CsRb3AuBr3 (Amm2)

CsRb3AuBr3 was modelled from Cs4AuBr3 (Cmmm) by replacing 75% of the Cs by Rb in an ordered pattern.

Method
Our DFT code relaxed the cell in r2SCAN, with our DFT code's soft PAW datasets, plane waves to 500 eV, Gaussian smearing of 0.02 eV. That geometry also served for optB86b-vdW (VASP). A copy was also relaxed with PBEsol (our DFT code) and the machine-learned potential PET-OMat-S.

Computing times, on virtual CPUs of a shared AMD EPYC server
Method | k-points | One run
r2SCAN (our DFT code) | 3×3×6 | 81 s on 1 CPU
PBEsol (our DFT code) | 3×3×6 | 39 s on 1 CPU
optB86b-vdW (VASP) | 3×3×6 | not given
r2SCAN+D4 (our DFT code) | 3×3×6 | 43 s on 1 CPU
HSE06 (Quantum ESPRESSO) | 2×2×3 | not given
PET-OMat-S | n/a | under 1 s on 1 CPU
One run is the wall time to compute the 8-atom cell from scratch, at fixed geometry with those k-points, plus any analysis of its bands, orbitals and charges, which differs between methods.

The formation energy's elemental references include the Br2 molecule.

Structure
data_CsRb3AuBr3
_symmetry_space_group_name_H-M 'Amm2'
_symmetry_Int_Tables_number 38
_cell_length_a 4.956
_cell_length_b 14.09
_cell_length_c 9.955
_cell_angle_alpha 90
_cell_angle_beta 90
_cell_angle_gamma 90
loop_
_atom_site_label
_atom_site_fract_x
_atom_site_fract_y
_atom_site_fract_z
Br1 0.5 0 0.9906
Br2 0 0.2552 0.2493
Cs1 0 0 0.2516
Rb1 0 0 0.7521
Rb2 0.5 0.2515 0.4993
Au1 0.5 0 0.5085

Stability
At 0 K, r2SCAN finds no imaginary vibration at the zone centre. Its r2SCAN energy of mixing from Cs4AuBr3 and Rb4AuBr3 in the Cmmm structure is +4 meV/atom.

Properties
Property | r2SCAN | PBEsol | PET-OMat-S | optB86b-vdW
Band gap (eV) | 3.77 | 3.41 | n/a | 3.44
Formation energy (eV/atom) | −1.630 | −1.413 | −1.481 | n/a
Volume per atom (Å³) | 43.45 | 41.71 | 45.52 | n/a
Mean static permittivity | 5.2 | 5.8 | n/a | n/a
Bulk modulus (GPa) | n/a | 13 | 11 | n/a
Harmonic-mean electron mass (m_e) | 0.630 | 0.602 | n/a | n/a
Mean electronic permittivity | 2.68 | 2.89 | n/a | n/a

In r2SCAN the gap is indirect; the valence edge is mainly Au s.